ZnIn5Ga4 (C2/m)

The starting structure is a calculated one from the Alexandria database (agm006085996).

How was it computed?
The geometry is from r2SCAN (our DFT code, 500 eV cutoff) under symmetry constraints. Values from PBEsol (our DFT code) and the machine-learned potential PET-OMat-S follow a separate relaxation.

Computing times, on virtual CPUs of a shared AMD EPYC server
Method | k-points | One run
r2SCAN (our DFT code) | 9×9×4 | 2 min on 1 CPU
r2SCAN (VASP) | 9×9×4 | not given
PBEsol (our DFT code) | 9×9×4 | 91 s on 1 CPU
r2SCAN+D3(BJ)-ATM (our DFT code) | 9×9×4 | 48 s on 2 CPUs
HSE06 (our DFT code) | 9×9×4 | 60 s on 12 CPUs
PET-OMat-S | n/a | under 1 s on 1 CPU
One run is the wall time to compute the 10-atom cell from scratch, at fixed geometry with those k-points, plus any analysis of its bands, orbitals and charges, which differs between methods.

The density of states is a broadened average over interpolated bands, and can be 20% or more from the value at the Fermi level itself.

Where are the atoms?
{"space_group": "C2/m (No. 12)", "abc_angstrom": [17.601, 3.313, 7.813], "angles": [90, 102.44, 90], "sites": [["Zn", "2a", 0, 0, 0], ["Ga", "4i", 0.8168, 0, 0.009], ["Ga", "4i", 0.4328, 0, 0.1857], ["In", "2c", 0, 0, 0.5], ["In", "4i", 0.2953, 0, 0.3483], ["In", "4i", 0.6181, 0, 0.2612]]}

What does the calculation predict?
Property | r2SCAN | PBEsol | PET-OMat-S
Formation energy (eV/atom) | 0.088 | 0.046 | 0.033
Volume per atom (Å³) | 22.24 | 21.72 | 23.36
Density of states at E_F (states/eV per atom) | 0.36 | 0.39 | n/a
Highest phonon at Γ (cm⁻¹) | n/a | 177 | 159

It has no band gap in r2SCAN. It has none in HSE06 either. With 12×12×6 k-points in place of 9×9×4, r2SCAN gives a density of states at E_F of 0.41 states/eV per atom.

What is known of its stability?
At 0 K, PBEsol finds it unstable against strain. In r2SCAN it is unstable against its elements.